Computed properties of Mg4PbSiO8 (F-43m)

This crystal was built from Mg4SnSiO8 (F-43m; itself made from Mg2SiO4 by substitution) by replacing Sn by Pb.

VASP relaxed the cell in PBEsol, with PBE PAW potentials (O, Mg, Si, Pb_d), a 520 eV cutoff, Gaussian smearing of 0.02 eV. That geometry also served for the hybrid PBE0 (VASP). A copy was also relaxed with the machine-learned potential MACE-MPA-0.

Computing times, on virtual CPUs of a shared server
Method | k-points | One run
PBEsol (VASP) | 5×5×5 | 66 s on 1 CPU
SCAN (VASP) | 5×5×5 | 3.5 min on 1 CPU
PBE0 (VASP) | 3×3×3 | 4.9 min on 2 CPUs
MACE-MPA-0 | n/a | under 1 s on 1 CPU
One run is the wall time to compute the 14-atom cell from scratch, at fixed geometry with those k-points, plus any analysis of its bands, orbitals and charges, which differs between methods.

Spin-orbit coupling is left out of the properties listed below, though the crystal holds Pb.

Property | Method and value
Band gap (eV) | PBEsol gives 1.72, PBE0 gives 4.14
Formation energy (eV/atom) | PBEsol gives −2.395, MACE-MPA-0 gives −2.444
Volume per atom (Å³) | PBEsol gives 10.76, MACE-MPA-0 gives 11.14
Mean static permittivity | PBEsol gives 11.3
Bulk modulus (GPa) | PBEsol gives 148, MACE-MPA-0 gives 143

In PBEsol the valence edge is mainly O p; the conduction edge is mainly Pb s, O p and O s.

At 0 K, PBEsol finds no imaginary vibration at the zone centre.

The crystal is cubic (F-43m). Its primitive cell in POSCAR format:
Mg4PbSiO8
1.0
0 4.2235 4.2235
4.2235 0 4.2235
4.2235 4.2235 0
O Mg Si Pb
8 4 1 1
Direct
0.1385 0.1385 0.1385
0.5845 0.1385 0.1385
0.1385 0.1385 0.5845
0.1385 0.5845 0.1385
0.6334 0.6334 0.6334
0.0998 0.6334 0.6334
0.6334 0.6334 0.0998
0.6334 0.0998 0.6334
0.3743 0.3743 0.3743
0.8772 0.3743 0.3743
0.3743 0.3743 0.8772
0.3743 0.8772 0.3743
0.75 0.75 0.75
0 0 0